Computed properties of Ba4ZrSnHf2O12 (I4/mmm)

This crystal was built from Pb2ZrTiO6 (Pmmm; itself made from PbTiO3 by substitution) by replacing Ti by Hf, then replacing Pb by Ba, then relaxing it anew from a structure of space group Pmmm, then replacing 50% of the Zr by Sn in an ordered pattern.

PBE: plane-wave DFT (VASP), gave the structure
PBE0@PBE: hybrid DFT (GPAW), at the PBE geometry
SevenNet-l3i5: machine-learned potential, relaxed for itself

Computing times, on virtual CPUs of a shared server
Method | k-points | One run
PBE (VASP) | 3×3×3 | not given
revTPSS (VASP) | 3×3×3 | not given
PBE0@PBE (GPAW) | 2×2×2 | 6.9 min on 6 CPUs
SevenNet-l3i5 | n/a | 3 s on 1 CPU
One run is the wall time to compute the 20-atom cell from scratch, at fixed geometry with those k-points, plus any analysis of its bands, orbitals and charges, which differs between methods.

Method | Band gap (eV) | Volume per atom (Å³) | Bulk modulus (GPa) | Shear modulus (GPa)
PBE | 3.75 | 14.87 | 151 | 95
PBE0@PBE | 6.26 | n/a | n/a | n/a
SevenNet-l3i5 | n/a | 14.93 | 152 | 93

In PBE the gap is nearly direct in this ordered cell; the valence edge is mainly O p; the conduction edge is mainly Hf d.

At 0 K, PBE finds no imaginary vibration at the zone centre.

{"space_group": "I4/mmm (No. 139)", "abc_angstrom": [5.946, 5.946, 16.82], "angles": [90, 90, 90], "sites": [["O", "8h", 0.2503, 0.2503, 0], ["O", "4e", 0, 0, 0.1261], ["O", "4e", 0, 0, 0.3749], ["O", "8f", 0.25, 0.25, 0.25], ["Hf", "4e", 0, 0, 0.2503], ["Sn", "2b", 0, 0, 0.5], ["Zr", "2a", 0, 0, 0], ["Ba", "8g", 0, 0.5, 0.1251]]}

Hf has 6 O at 2.09 to 2.10 Å; Zr has 6 O at 2.10 to 2.12 Å; Sn has 6 O at 2.10 Å.